Cr2MoRh9 (P-3m1)

Cr2MoRh9 was derived from CrRh3 (Pm-3m) by replacing 33.3% of the Cr by Mo in an ordered pattern.

The geometry is from r2SCAN (our DFT code, 500 eV cutoff) under symmetry constraints. Values from the hybrid HSE06 (our DFT code) and PBEsol (our DFT code) follow a separate relaxation.

Computing times, on virtual CPUs of a shared AMD EPYC server
Method | k-points | One run
r2SCAN (our DFT code) | 8×8×5 | 2.4 min on 1 CPU
PBEsol (our DFT code) | 8×8×5 | 81 s on 1 CPU
MVS (VASP) | 8×8×5 | not given
r2SCAN (our DFT code, second run) | 8×8×5 | 77 s on 1 CPU
HSE06 (our DFT code) | 8×8×5 | 73 s on 16 CPUs
HSEsol (our DFT code) | 8×8×5 | 63 s on 16 CPUs
PBEsol+DMFT (w2dynamics) | 8×8×6 | not given
One run is the wall time to compute the 12-atom cell from scratch, at fixed geometry with those k-points, plus any analysis of its bands, orbitals and charges, which differs between methods. DMFT's k-points and times are for primitive cells, which can have fewer atoms, and one run covers its bands and all the iterations of its loop.

r2SCAN tends to overstate a metal's moments. HSE06 tends to make a metal's bands too wide and its moments too large, so a GGA is often nearer to measurement. Bulk Cr2MoRh9 was computed with parallel spins. At its relaxed geometry under PBEsol, the lower of two antiparallel starts ends about 80 meV per magnetic atom higher, and no other order was tried. That test may not hold for r2SCAN, which finds much larger moments.

The crystal is trigonal (P-3m1). Its primitive cell in extended XYZ format, in Å:
12
Lattice="3.8026 0 3.8026 0 3.8026 3.8026 -3.7994 -3.7994 3.7994" pbc="T T T"
Mo 0 0 0
Cr 0.019 0.019 3.784
Cr -0.016 -0.016 7.621
Rh 0 1.901 1.901
Rh 0.003 1.905 5.7
Rh 0 -1.902 5.705
Rh 1.901 0 1.901
Rh 1.905 0.003 5.7
Rh -1.902 0 5.705
Rh -1.902 -1.902 3.802
Rh 1.901 1.901 3.803
Rh 1.905 1.905 7.602

Formation energy (eV/atom): r2SCAN gives −0.179, HSE06 gives −0.211, PBEsol gives −0.150
Spin moment per atom (μB): r2SCAN gives 0.32, HSE06 gives 0.39, PBEsol gives 0.25
Volume per atom (Å³): r2SCAN gives 13.73, HSE06 gives 13.66, PBEsol gives 13.37
Bulk modulus (GPa): PBEsol gives 280

It has no band gap in r2SCAN, and the states at the Fermi level are mainly Rh d. It has none in HSE06 or HSEsol either. Dynamical mean-field theory (PBEsol+DMFT in w2dynamics; U = 4.5 eV and J = 0.7 eV on Cr d; U = 3.2 eV and J = 0.53 eV on Mo d; U = 4.5 eV and J = 0.67 eV on Rh d) describes the paramagnet at 600 K. Such results depend on U and J. The paramagnet is a metal whose carriers scatter strongly off the large moments of Cr, so no mass enhancement is given. It has unscreened d moments of up to 2.2 μB.

At 0 K, r2SCAN finds no imaginary vibration at the zone centre. Its r2SCAN energy of mixing from CrRh3 and MoRh3 in the Pm-3m structure is −15 meV/atom.